Crystal record: MgCdHg4Se6 (C2)

MgCdHg4Se6 was modelled from CdHg2Te3 (C2; itself made from HgTe by substitution) by replacing Te by Se, then making a 1 + 1 superlattice of Cd and Mg (001) planes (on the ordered crystal's own axes).

VASP relaxed the cell in PBEsol, with PBE PAW potentials (Mg, Se, Cd, Hg), a 450 eV cutoff, Gaussian smearing of 0.02 eV. A copy was also relaxed with the machine-learned potential MACE-MPA-0.

Computing times, on virtual CPUs of a shared server
Method | k-points | One run
PBEsol (VASP) | 8×8×2 | 4.2 min on 4 CPUs
MACE-MPA-0 | n/a | under 1 s on 1 CPU
One run is the wall time to compute the 12-atom cell from scratch, at fixed geometry with those k-points, plus any analysis of its bands, orbitals and charges, which differs between methods.

Spin-orbit coupling is left out of the properties listed below, though the crystal holds Hg.

{"space_group": "C2 (No. 5)", "abc_angstrom": [7.214, 4.239, 19.58], "angles": [90, 94.6, 90], "sites": [["Mg", "2a", 0, 0.6719, 0], ["Cd", "2b", 0, 0.6157, 0.5], ["Se", "4c", 0.2157, 0.2581, 0.0726], ["Se", "4c", 0.2362, 0.2439, 0.581], ["Se", "4c", 0.4797, 0.0353, 0.2482], ["Hg", "4c", 0.3064, 0.6564, 0.1653], ["Hg", "4c", 0.1545, 0.1625, 0.3324]]}

Mg has 4 Se at 2.61 to 2.68 Å; Cd has 4 Se at 2.63 to 2.73 Å.

At 0 K, MACE-MPA-0 finds no imaginary vibration in a supercell of 48 atoms.

Property | PBEsol | MACE-MPA-0
Band gap (eV) | 0.65 | n/a
Formation energy (eV/atom) | −0.386 | −0.402
Volume per atom (Å³) | 24.87 | 28.98
Bulk modulus (GPa) | n/a | 18
Harmonic-mean electron mass (m_e) | 0.560 | n/a
Harmonic-mean hole mass (m_e) | 0.60 | n/a

In PBEsol the gap is direct in this ordered cell; the valence edge is mainly Se p; the conduction edge is mainly Se p and Hg d.